Relaxed structures: Zn4CdS5

The amount of Li in Zn4CdS5 was varied, by putting it in place of one Zn atom (site 1 of 2) in cells of 20 and 10 atoms. In each cell the atoms and the lattice relaxed.

Zn4CdS5 (I-4m2), relaxed in WC (SIESTA):
{"group": "I-4m2", "cell": {"a": 3.839, "c": 27.321}, "sites": [["Cd", "2b", 0, 0, 0.5], ["S", "2c", 0, 0.5, 0.25], ["S", "4f", 0, 0.5, 0.0584], ["S", "4f", 0, 0.5, 0.6541], ["Zn", "4e", 0, 0, 0.106], ["Zn", "4e", 0, 0, 0.298]]}

Li substituting for Zn (site 1 of 2) in Zn4CdS5 (I-4m2), 12.5% Li, relaxed in PBEsol (VASP):
20
Lattice="-3.8268 3.8338 0 -3.8283 -3.8353 0 1.9142 1.9176 13.7856" pbc="T T T"
S -5.735 -0.002 1.619
S -1.92 0.001 1.619
Zn -3.828 -0.001 2.932
Zn 0 0 2.919
S -3.823 -1.921 4.252
S -3.832 1.919 4.252
Zn -1.914 -1.918 5.594
Zn -1.913 1.917 5.571
S -1.914 0.01 6.883
S -1.913 3.824 6.883
Zn -3.828 -0.001 8.241
Zn 0 0 8.241
S -3.856 1.917 9.508
S 0.03 1.917 9.508
Zn -1.914 -1.918 10.852
Li -1.913 1.917 10.863
S -1.913 -0.031 12.19
S -1.914 3.865 12.19
Cd -3.828 -0.001 13.762
Cd 0 0 13.764

Li substituting for Zn (site 1 of 2) in Zn4CdS5 (I-4m2), 12.5% Li, relaxed in WC (SIESTA):
20
Lattice="-3.8208 3.8316 0 -3.8254 -3.8361 0 1.9127 1.9181 13.7407" pbc="T T T"
S -5.727 -0.005 1.615
S -1.919 0.001 1.615
Zn -3.823 -0.002 2.926
Zn 0 0 2.909
S -3.818 -1.923 4.236
S -3.828 1.919 4.236
Zn -1.91 1.916 5.549
Zn -1.913 -1.918 5.573
S -1.912 0.01 6.855
S -1.909 3.822 6.855
Zn -3.823 -0.002 8.206
Zn 0 0 8.205
S -3.854 1.915 9.474
S 0.033 1.917 9.474
Zn -1.913 -1.918 10.825
Li -1.91 1.916 10.824
S -1.91 -0.028 12.157
S -1.91 3.86 12.157
Cd -3.823 -0.002 13.725
Cd 0 0 13.729

Li substituting for Zn (site 1 of 2) in Zn4CdS5 (I-4m2), 25% Li, relaxed in PBEsol (VASP):
10
Lattice="0 -3.7737 0 -3.7245 0 0 1.8622 -1.8869 -14.5367" pbc="T T T"
Cd 0 -3.774 -14.452
S 0 -1.887 -12.776
Zn -1.862 -1.887 -11.416
S -1.862 -3.774 -10.071
Zn 0 -3.774 -8.681
S 0 -1.887 -7.361
Zn -1.862 -1.887 -5.931
S -1.862 -3.774 -4.649
Li 0 -3.774 -3.082
S 0 -1.887 -1.533

Li substituting for Zn (site 1 of 2) in Zn4CdS5 (I-4m2), 25% Li, relaxed in r2SCAN (VASP):
10
Lattice="0 -3.7977 0 -3.7537 0 0 1.8768 -1.8988 -14.6005" pbc="T T T"
Cd 0 -3.798 -14.514
S 0 -1.899 -12.821
Zn -1.877 -1.899 -11.46
S -1.877 -3.798 -10.109
Zn 0 -3.798 -8.72
S 0 -1.899 -7.396
Zn -1.877 -1.899 -5.962
S -1.877 -3.798 -4.677
Li 0 -3.798 -3.102
S 0 -1.899 -1.543

Li substituting for Zn (site 1 of 2) in Zn4CdS5 (I-4m2), 25% Li, relaxed in WC (SIESTA):
10
Lattice="0 -3.7695 0 -3.7022 0 0 1.8511 -1.8848 -14.6123" pbc="T T T"
Cd 0 -3.77 -14.508
S 0 -1.885 -12.844
Zn -1.851 -1.885 -11.471
S -1.851 -3.77 -10.129
Zn 0 -3.77 -8.732
S 0 -1.885 -7.409
Zn -1.851 -1.885 -5.974
S -1.851 -3.77 -4.681
Li 0 -3.77 -3.092
S 0 -1.885 -1.528
